Relaxed structures: MgScNi4

In MgScNi4, a fraction x of the Ni atoms was replaced by Co. Every composition used one cell of 6 atoms with 4 of these sites, and the atoms and the lattice relaxed.

MgScNi4 (F-43m), relaxed in r2SCAN+rVV10:
{"group": "F-43m", "cell": {"a": 6.765}, "sites": [["Mg", "4c", 0.25, 0.25, 0.25], ["Ni", "16e", 0.1243, 0.1243, 0.6243], ["Sc", "4a", 0, 0, 0]]}

MgScCoNi3 (R3m), spin-polarized, relaxed in PBEsol:
{"group": "R3m", "cell": {"a": 4.782, "c": 11.66}, "sites": [["Co", "3a", 0, 0, 0.6246], ["Mg", "3a", 0, 0, 0.2506], ["Ni", "9b", 0.0011, 0.5006, 0.1252], ["Sc", "3a", 0, 0, 0.9991]]}

MgScCoNi3 (R3m), spin-polarized, relaxed in r2SCAN+rVV10:
{"group": "R3m", "cell": {"a": 4.857, "c": 11.572}, "sites": [["Co", "3a", 0, 0, 0.6261], ["Mg", "3a", 0, 0, 0.2504], ["Ni", "9b", 0.0013, 0.5006, 0.1249], ["Sc", "3a", 0, 0, 0.9986]]}

MgScCo2Ni2 (Imm2), spin-polarized, relaxed in PBEsol:
{"group": "Imm2", "cell": {"a": 4.67, "b": 4.807, "c": 6.86}, "sites": [["Co", "4c", 0.2488, 0.5, 0.1241], ["Mg", "2b", 0, 0.5, 0.7519], ["Ni", "4d", 0, 0.2491, 0.376], ["Sc", "2a", 0, 0, 0.9978]]}

MgScCo2Ni2 (Imm2), spin-polarized, relaxed in r2SCAN+rVV10:
{"group": "Imm2", "cell": {"a": 4.727, "b": 4.894, "c": 6.863}, "sites": [["Co", "4c", 0.2472, 0.5, 0.1254], ["Mg", "2b", 0, 0.5, 0.7511], ["Ni", "4d", 0, 0.2489, 0.3755], ["Sc", "2a", 0, 0, 0.9972]]}

MgScCo2Ni2 (Imm2), spin-polarized, relaxed in HSE06:
{"group": "Imm2", "cell": {"a": 4.707, "b": 5.048, "c": 7.076}, "sites": [["Co", "4c", 0.2498, 0.5, 0.1258], ["Mg", "2b", 0, 0.5, 0.7533], ["Ni", "4d", 0, 0.2508, 0.3741], ["Sc", "2a", 0, 0, 0.9969]]}

MgScCo3Ni (R3m), spin-polarized, relaxed in PBEsol:
{"group": "R3m", "cell": {"a": 4.718, "c": 11.999}, "sites": [["Co", "9b", 0.0003, 0.5002, 0.8748], ["Mg", "3a", 0, 0, 0.7512], ["Ni", "3a", 0, 0, 0.3761], ["Sc", "3a", 0, 0, 0.9982]]}

MgScCo3Ni (R3m), spin-polarized, relaxed in r2SCAN+rVV10:
{"group": "R3m", "cell": {"a": 4.732, "c": 12.255}, "sites": [["Co", "9b", 0.0012, 0.5006, 0.8747], ["Mg", "3a", 0, 0, 0.7519], ["Ni", "3a", 0, 0, 0.3765], ["Sc", "3a", 0, 0, 0.9976]]}

MgScCo4 (F-43m), spin-polarized, relaxed in PBEsol:
{"group": "F-43m", "cell": {"a": 6.761}, "sites": [["Co", "16e", 0.1248, 0.1248, 0.6248], ["Mg", "4c", 0.25, 0.25, 0.25], ["Sc", "4a", 0, 0, 0]]}

MgScCo4 (F-43m), spin-polarized, relaxed in r2SCAN+rVV10:
{"group": "F-43m", "cell": {"a": 6.839}, "sites": [["Co", "16e", 0.1252, 0.1252, 0.6252], ["Mg", "4c", 0.25, 0.25, 0.25], ["Sc", "4a", 0, 0, 0]]}
